Relaxed structures: Ba2ZnAl

Films of Ba2ZnAl with (11-20) faces were cut to different thicknesses. Each has the bulk's composition, and bare surfaces. The in-plane lattice was held at the bulk's, and all atoms relaxed.

Ba2ZnAl (R3m), relaxed in r2SCAN:
{"group": "R3m", "cell": {"a": 4.546, "c": 27.578}, "sites": [["Al", "3a", 0, 0, 0.245], ["Ba", "3a", 0, 0, 0.8259], ["Ba", "3a", 0, 0, 0.9977], ["Zn", "3a", 0, 0, 0.5784]]}

Ba2ZnAl (R3m), relaxed in r2SCAN+SOC:
{"group": "R3m", "cell": {"a": 4.551, "c": 27.535}, "sites": [["Al", "3a", 0, 0, 0.245], ["Ba", "3a", 0, 0, 0.826], ["Ba", "3a", 0, 0, 0.9976], ["Zn", "3a", 0, 0, 0.5784]]}

The (11-20) surface of Ba2ZnAl (R3m), 4.5 Å film, relaxed in r2SCAN:
8
Lattice="9.5612 0.0382 0 -2.1907 7.5612 0 0 0 15.2312" pbc="T T F"
Ba 4.056 2.438 6.297
Ba 8.239 3.765 6.336
Al 5.333 5.779 6.444
Zn 6.884 0.584 6.779
Zn 5.789 4.365 8.452
Al 6.428 1.998 8.788
Ba 2.961 6.218 8.934
Ba 7.143 7.546 8.895

The (11-20) surface of Ba2ZnAl (R3m), 4.5 Å film, relaxed in PBEsol:
8
Lattice="9.2604 0.0011 0 -2.1505 7.4225 0 0 0 15.2312" pbc="T T F"
Ba 3.902 2.363 6.329
Ba 7.982 3.665 6.36
Al 5.139 5.63 6.418
Zn 6.67 0.569 6.742
Zn 5.594 4.281 8.49
Al 6.214 1.919 8.813
Ba 2.827 6.075 8.902
Ba 6.907 7.377 8.871

The (11-20) surface of Ba2ZnAl (R3m), 4.5 Å film, relaxed in r2SCAN+SOC:
8
Lattice="9.5473 0.0306 0 -2.1936 7.5712 0 0 0 15.2312" pbc="T T F"
Ba 4.042 2.437 6.301
Ba 8.229 3.767 6.34
Al 5.32 5.778 6.449
Zn 6.874 0.577 6.776
Zn 5.777 4.363 8.455
Al 6.417 1.993 8.782
Ba 2.945 6.223 8.93
Ba 7.133 7.552 8.891

The (11-20) surface of Ba2ZnAl (R3m), 6.7 Å film, relaxed in r2SCAN:
12
Lattice="9.5612 0.0382 0 -2.1907 7.5612 0 0 0 17.4624" pbc="T T F"
Ba 4.063 2.509 6.288
Ba 8.195 3.757 6.327
Al 5.394 5.689 6.408
Zn 6.876 0.501 6.715
Ba 0.012 0.069 8.731
Al 6.408 2.004 8.731
Zn 5.8 4.55 8.731
Ba 2.699 6.125 8.731
Zn 6.876 0.501 10.748
Ba 8.195 3.757 11.135
Al 5.394 5.689 11.054
Ba 4.063 2.509 11.174

The (11-20) surface of Ba2ZnAl (R3m), 6.7 Å film, relaxed in PBEsol:
12
Lattice="9.2604 0.0011 0 -2.1505 7.4225 0 0 0 17.4624" pbc="T T F"
Ba 3.892 2.43 6.329
Ba 7.954 3.649 6.373
Al 5.213 5.548 6.388
Zn 6.646 0.496 6.67
Ba 0.002 0.061 8.731
Al 6.177 1.928 8.731
Zn 5.617 4.437 8.731
Ba 2.613 6.012 8.731
Zn 6.646 0.496 10.792
Ba 3.892 2.43 11.133
Ba 7.954 3.649 11.089
Al 5.213 5.548 11.074

The (11-20) surface of Ba2ZnAl (R3m), 6.7 Å film, relaxed in r2SCAN+SOC:
12
Lattice="9.5473 0.0306 0 -2.1936 7.5712 0 0 0 17.4624" pbc="T T F"
Ba 4.051 2.51 6.294
Ba 8.184 3.753 6.332
Al 5.383 5.693 6.417
Zn 6.864 0.498 6.71
Ba 0.013 0.069 8.731
Al 6.396 1.994 8.731
Zn 5.788 4.543 8.731
Ba 2.688 6.134 8.731
Zn 6.864 0.498 10.752
Al 5.383 5.693 11.046
Ba 8.184 3.753 11.13
Ba 4.051 2.51 11.168

The (11-20) surface of Ba2ZnAl (R3m), 8.9 Å film, relaxed in r2SCAN:
16
Lattice="9.5612 0.0382 0 -2.1907 7.5612 0 0 0 19.6935" pbc="T T F"
Ba 4.103 2.536 6.316
Ba 8.164 3.679 6.331
Al 5.4 5.699 6.447
Zn 6.889 0.49 6.718
Ba 0.002 0.069 8.737
Zn 5.783 4.462 8.713
Ba 2.672 6.22 8.716
Al 6.448 1.938 8.777
Al 5.353 5.718 10.917
Zn 6.878 0.682 10.98
Ba 3.768 2.439 10.977
Ba -1.093 3.85 10.956
Zn 5.794 4.271 12.976
Al 6.495 1.919 13.246
Ba 3.007 6.316 13.377
Ba 7.069 7.459 13.363

The (11-20) surface of Ba2ZnAl (R3m), 8.9 Å film, relaxed in PBEsol:
16
Lattice="9.2604 0.0011 0 -2.1505 7.4225 0 0 0 19.6935" pbc="T T F"
Ba 3.927 2.437 6.406
Ba 7.935 3.598 6.417
Al 5.191 5.562 6.475
Zn 6.67 0.491 6.717
Zn 5.59 4.35 8.72
Ba 2.517 6.078 8.733
Ba 0.052 0.075 8.755
Al 6.242 1.863 8.811
Ba -1.023 3.786 10.938
Al 5.167 5.575 10.883
Zn 6.666 0.639 10.974
Ba 3.593 2.367 10.961
Zn 5.595 4.203 12.977
Al 6.267 1.851 13.219
Ba 2.852 6.148 13.287
Ba 6.859 7.31 13.276

The (11-20) surface of Ba2ZnAl (R3m), 8.9 Å film, relaxed in r2SCAN+SOC:
16
Lattice="9.5473 0.0306 0 -2.1936 7.5712 0 0 0 19.6935" pbc="T T F"
Ba 4.088 2.534 6.32
Ba 8.156 3.681 6.335
Al 5.388 5.702 6.455
Zn 6.879 0.485 6.722
Ba 0.005 0.068 8.74
Zn 5.771 4.46 8.714
Ba 2.66 6.223 8.72
Al 6.437 1.935 8.775
Al 5.34 5.721 10.919
Zn 6.868 0.674 10.979
Ba 3.757 2.438 10.973
Ba -1.092 3.854 10.953
Zn 5.782 4.271 12.972
Al 6.485 1.916 13.238
Ba 2.991 6.32 13.373
Ba 7.059 7.467 13.359
